Computed properties of CaCd2Zn2Te5 (Imm2)

CaCd2Zn2Te5 was derived from MgCd2Zn2Te5 (Imm2; itself made from CdTe by substitution) by replacing Mg by Ca.

Method
We optimised the atoms and lattice with plane-wave r2SCAN in our DFT code, keeping the symmetry. We then ran the hybrid HSE06 (our DFT code) on the result. For comparison we relaxed it with PBEsol (our DFT code).

Computing times, on virtual CPUs of a shared Intel Xeon server
Method | k-points | One run
r2SCAN (our DFT code) | 6×6×6 | 3.7 min on 2 CPUs
PBEsol (our DFT code) | 6×6×6 | 2.3 min on 2 CPUs
MVS (VASP) | 6×6×6 | not given
r2SCAN+D3(BJ)-ATM+SOC (our DFT code) | 6×6×6 | 6.5 min on 4 CPUs
HSE06 (our DFT code) | 3×3×3 | 3.1 min on 2 CPUs
HISS (our DFT code) | 3×3×3 | 3.1 min on 2 CPUs
One run is the wall time to compute the 10-atom cell from scratch, at fixed geometry with those k-points, plus any analysis of its bands, orbitals and charges, which differs between methods.

Spin-orbit coupling is left out of the properties listed below, though the crystal holds Te.

Structure
The crystal is orthorhombic (Imm2). Its primitive cell in extended XYZ format, in Å:
10
Lattice="0 -4.5351 0 -4.5226 0 0 2.2613 -2.2676 -16.5882" pbc="T T T"
Ca -2.261 -2.268 -9.866
Zn 0 -4.535 -0.116
Zn 0 -4.535 -6.385
Cd -2.261 -2.268 -3.252
Cd 0 -4.535 -13.571
Te -2.261 -4.535 -4.94
Te 0 -2.268 -7.838
Te -2.261 -4.535 -11.867
Te 0 -2.268 -15.261
Te 0 -2.268 -1.551

Ca has 4 Te at 3.02 to 3.04 Å; Zn has 4 Te at 2.68 to 2.69 Å; Cd has 4 Te at 2.83 Å.

Stability
At 0 K, r2SCAN finds a vibration that is very soft or unstable.

Properties
Property | Method and value
Band gap (eV) | r2SCAN gives 1.49, HSE06 gives 1.91, PBEsol gives 0.99
Formation energy (eV/atom) | r2SCAN gives −0.744, PBEsol gives −0.549
Volume per atom (Å³) | r2SCAN gives 34.02, PBEsol gives 33.06
Harmonic-mean electron mass (m_e) | r2SCAN gives 0.139, PBEsol gives 0.106
Harmonic-mean hole mass (m_e) | r2SCAN gives 0.67, PBEsol gives 0.60
Long-wavelength refractive index | r2SCAN gives 2.60

In r2SCAN the gap is nearly direct; the valence edge is mainly Te p; the conduction edge is mainly Zn s, Te s and Cd s. MVS in the program VASP disagrees on the band gap, giving 2.44 eV.